Relaxed structures: LiZr3

One point defect at a time was put into LiZr3: Li-on-Zr antisite (site 2 of 2); Li vacancy. The perfect cell has 32 atoms. Its lattice was held, and the atoms relaxed.

A neutral Li-on-Zr antisite (site 2 of 2) in LiZr3 (I4/mmm), 32-atom cell, relaxed in r2SCAN:
{"group": "P-4m2", "cell": {"a": 8.736, "c": 8.936}, "sites": [["Li", "1c", 0.5, 0.5, 0.5], ["Li", "4j", 0, 0.2487, 0.2501], ["Li", "4k", 0.2549, 0.5, 0.7459], ["Zr", "1a", 0, 0, 0], ["Zr", "1b", 0.5, 0.5, 0], ["Zr", "1d", 0, 0, 0.5], ["Zr", "2g", 0, 0.5, 0.4917], ["Zr", "2g", 0, 0.5, 0.9942], ["Zr", "4h", 0.25, 0.25, 0], ["Zr", "4i", 0.2528, 0.2528, 0.5], ["Zr", "4j", 0, 0.2499, 0.7461], ["Zr", "4k", 0.2407, 0.5, 0.2449]]}

A neutral Li-on-Zr antisite (site 2 of 2) in LiZr3 (I4/mmm), 32-atom cell, relaxed in PBEsol:
{"group": "P-4m2", "cell": {"a": 8.625, "c": 8.77}, "sites": [["Li", "1c", 0.5, 0.5, 0.5], ["Li", "4j", 0, 0.2488, 0.2502], ["Li", "4k", 0.2549, 0.5, 0.7458], ["Zr", "1a", 0, 0, 0], ["Zr", "1b", 0.5, 0.5, 0], ["Zr", "1d", 0, 0, 0.5], ["Zr", "2g", 0, 0.5, 0.4933], ["Zr", "2g", 0, 0.5, 0.9948], ["Zr", "4h", 0.2499, 0.2499, 0], ["Zr", "4i", 0.2525, 0.2525, 0.5], ["Zr", "4j", 0, 0.2505, 0.7468], ["Zr", "4k", 0.243, 0.5, 0.2458]]}

A neutral Li vacancy in LiZr3 (I4/mmm), 32-atom cell, relaxed in r2SCAN:
{"group": "P4/mmm", "cell": {"a": 8.736, "c": 8.936}, "sites": [["Li", "1d", 0.5, 0.5, 0.5], ["Li", "2e", 0, 0.5, 0.5], ["Li", "4j", 0.2533, 0.2533, 0], ["Zr", "1a", 0, 0, 0], ["Zr", "1c", 0.5, 0.5, 0], ["Zr", "2f", 0, 0.5, 0], ["Zr", "4k", 0.2355, 0.2355, 0.5], ["Zr", "8s", 0, 0.2512, 0.2444], ["Zr", "8t", 0.2508, 0.5, 0.2561]]}

A neutral Li vacancy in LiZr3 (I4/mmm), 32-atom cell, relaxed in PBEsol:
{"group": "P4/mmm", "cell": {"a": 8.625, "c": 8.77}, "sites": [["Li", "1d", 0.5, 0.5, 0.5], ["Li", "2e", 0, 0.5, 0.5], ["Li", "4j", 0.2518, 0.2518, 0], ["Zr", "1a", 0, 0, 0], ["Zr", "1c", 0.5, 0.5, 0], ["Zr", "2f", 0, 0.5, 0], ["Zr", "4k", 0.2408, 0.2408, 0.5], ["Zr", "8s", 0, 0.2501, 0.2471], ["Zr", "8t", 0.2502, 0.5, 0.254]]}
